Relaxed structures: MgZn3O4

One point defect at a time was put into MgZn3O4: O vacancy (site 4 of 4); Zn vacancy (site 2 of 3). The perfect cell has 32 atoms. Its lattice was held, and the atoms relaxed.

A neutral O vacancy (site 4 of 4) in MgZn3O4 (Pm), 32-atom cell, relaxed in PBEsol (Quantum ESPRESSO):
31
Lattice="-5.1861 0 -5.6025 5.1862 0 -5.6026 -5.1862 -6.5032 0" pbc="T T T"
Zn -0.01 0.001 -10.286
O -3.201 -3.3 -10.207
Zn -2.595 -1.61 -9.361
O -0.606 -1.622 -9.336
Zn -2.622 -4.877 -9.086
Mg -5.316 -4.877 -7.457
O -3.194 -1.671 -7.457
Mg -0.002 -1.627 -7.457
O 1.992 -1.58 -7.457
Zn -2.605 -6.309 -6.67
Zn -2.605 -3.446 -6.67
O -0.607 -3.264 -6.555
O -5.799 -3.245 -6.54
Zn -2.6 -0.03 -6.491
O -0.613 -0.007 -6.54
Zn -5.202 -6.496 -4.666
O -3.202 -6.494 -4.747
Zn -5.202 -3.259 -4.666
O -3.202 -3.261 -4.747
Zn -0.011 -3.252 -4.683
O -8.387 -6.455 -4.604
Zn -2.604 -4.877 -3.777
Zn -2.595 -1.642 -3.758
O -5.803 -4.877 -3.712
O -0.614 -4.877 -3.735
O -0.606 -1.63 -3.733
Mg -5.143 -4.877 -1.855
O -3.159 -4.877 -1.867
Mg -0.002 -1.624 -1.855
O -5.793 -6.491 -0.952
Zn -2.6 -3.222 -0.888

A neutral Zn vacancy (site 2 of 3) in MgZn3O4 (Pm), 32-atom cell, spin-polarized, relaxed in PBEsol (Quantum ESPRESSO):
31
Lattice="-5.1861 0 -5.6025 5.1862 0 -5.6026 -5.1862 -6.5032 0" pbc="T T T"
O -3.218 -3.243 -10.271
Zn -2.563 -1.594 -9.362
Zn -2.608 -4.873 -9.334
O -0.677 -1.783 -9.264
Mg -5.187 -4.894 -7.459
O -3.21 -4.865 -7.455
O -3.208 -1.622 -7.479
Mg -0.001 -1.609 -7.459
O 1.977 -1.638 -7.455
O -5.789 -3.271 -6.531
Zn -2.57 -3.239 -6.541
O -0.603 -3.232 -6.531
Zn -2.613 0 -6.52
O -0.617 0 -6.548
Zn 2.639 0 -6.512
O -3.218 -3.26 -4.669
Zn -0.013 -3.269 -4.674
Zn -5.199 -3.234 -4.674
Zn -0.079 0 -4.669
O 1.923 0 -4.674
O -3.02 0 -4.645
Zn -2.563 -4.909 -3.76
O -5.803 -4.86 -3.738
O -0.677 -4.72 -3.662
Zn -2.608 -1.63 -3.731
O -0.617 -1.644 -3.738
O -3.208 -4.881 -1.876
Mg -5.188 -4.859 -1.843
Mg -0.002 -1.644 -1.843
O -0.684 0 -1.148
Zn -2.57 -3.264 -0.938
